Monoclinic KFeCl3 from first principles

The starting structure is a calculated one from the Alexandria database (agm003720622).

Structure relaxed by PBEsol in our DFT code. Also run on that structure: the hybrid HSE06 (Quantum ESPRESSO) and the hybrid M06-SX (VASP). Relaxed separately: the machine-learned potential SevenNet-0.

Computing times, on virtual CPUs of a shared AMD EPYC server
Method | k-points | One run
PBEsol (our DFT code) | 4×4×5 | not given
r2SCAN (Quantum ESPRESSO) | 4×4×5 | 7 min on 16 CPUs
HSE06 (Quantum ESPRESSO) | 2×2×3 | 27 min on 16 CPUs
M06-SX (VASP) | 2×2×3 | not given
SevenNet-0 | n/a | under 1 s on 1 CPU
PBEsol+DMFT (w2dynamics) | 8×6×6 | not given
One run is the wall time to compute the 10-atom cell from scratch, at fixed geometry with those k-points, plus any analysis of its bands, orbitals and charges, which differs between methods. DMFT's k-points and times are for primitive cells, which can have fewer atoms, and one run covers its bands and all the iterations of its loop.

M06-SX is a screened hybrid meta-GGA of the Minnesota family, meant for both molecules and solids. Bulk KFeCl3 was computed with parallel spins. At its relaxed geometry under PBEsol, the lower of two antiparallel starts ends within 15 meV per magnetic atom, so the true order is left open. A review of the runs doubts the band gap from r2SCAN (Quantum ESPRESSO), as the run may have ended in a false, metastable or unconverged electronic or spin state.

{"space_group": "C2/m (No. 12)", "abc_angstrom": [11.956, 8.94, 4.959], "angles": [90, 92.4, 90], "sites": [["Cl", "4i", 0.3928, 0, 0.2505], ["Cl", "8j", 0.1239, 0.2089, 0.2374], ["K", "4i", 0.1979, 0, 0.7471], ["Fe", "4g", 0, 0.3485, 0]]}

K has 8 Cl at 3.22 to 3.46 Å.

Band gap (eV): PBEsol gives 0.13, HSE06 gives 2.59, M06-SX gives 3.53
Formation energy (eV/atom): PBEsol gives −1.246, SevenNet-0 gives −1.323
Spin moment per atom (μB): PBEsol gives 0.80, HSE06 gives 0.80, M06-SX gives 0.80
Volume per atom (Å³): PBEsol gives 26.48, SevenNet-0 gives 28.69
Bulk modulus (GPa): PBEsol gives 13, SevenNet-0 gives 11
Shear modulus (GPa): PBEsol gives 6, SevenNet-0 gives 4
Debye temperature from elasticity (K): PBEsol gives 176, SevenNet-0 gives 151

The PBEsol gap is so narrow that the bands may be crossed or inverted. Dynamical mean-field theory (PBEsol+DMFT in w2dynamics; U = 7.2 eV and J = 0.82 eV on Fe d; a static U of 4 eV on Cl p) describes the paramagnet at 600 K. Such results depend on U and J, and a gap is typically 0.6 eV off. The paramagnet is an insulator, whose states are 85% Fe d just below the gap and 91% just above. It has a gap of about 3.1 eV and unscreened d moments of up to 3.8 μB.

At 0 K, PBEsol finds no imaginary vibration at the zone centre.